Orthorhombic BaCuO2 from first principles

This crystal was derived from BaCuO2 (Cmcm) by relaxing it anew from a structure of space group Cmmm.

Method
r2SCAN: meta-GGA DFT (VASP), gave the structure
PBEsol: plane-wave DFT (VASP), relaxed for itself
MACE-MPA-0: machine-learned potential, relaxed for itself

Computing times, on virtual CPUs of a shared Intel Xeon server
Method | k-points | One run
r2SCAN (VASP) | 7×7×10 | not given
r2SCAN (GPAW) | 7×7×10 | 5.2 min on 8 CPUs
PBEsol (VASP) | 7×7×10 | not given
r2SCAN+rVV10 (VASP) | 7×7×10 | not given
HSE06 (VASP) | 4×4×5 | not given
MACE-MPA-0 | n/a | under 1 s on 1 CPU
One run is the wall time to compute the 8-atom cell from scratch, at fixed geometry with those k-points, plus any analysis of its bands, orbitals and charges, which differs between methods.

The density of states is a broadened average over interpolated bands, and can be 20% or more from the value at the Fermi level itself.

Properties
Formation energy (eV/atom): r2SCAN gives −1.787, PBEsol gives −1.664, MACE-MPA-0 gives −1.673
Volume per atom (Å³): r2SCAN gives 15.29, PBEsol gives 14.89, MACE-MPA-0 gives 16.03
Density of states at E_F (states/eV per atom): r2SCAN gives 0.35, PBEsol gives 0.36

It has no band gap in r2SCAN, and the states at the Fermi level are mainly Cu d and O p.

Stability
At 0 K, MACE-MPA-0 finds almost no stiffness against one strain. In r2SCAN another structure, of space group Cmcm, lies 97 meV/atom lower.

Structure
The crystal is orthorhombic (Cmmm). Its primitive cell in POSCAR format:
BaCuO2
1.0
2.8365 -5.797 0
2.8365 5.797 0
0 0 3.7183
O Cu Ba
4 2 2
Direct
0.2702 0.2702 0.5
0.7298 0.7298 0.5
0.5 0 0.5
0 0.5 0.5
0.3754 0.6246 0.5
0.6246 0.3754 0.5
0.1364 0.8636 0
0.8636 0.1364 0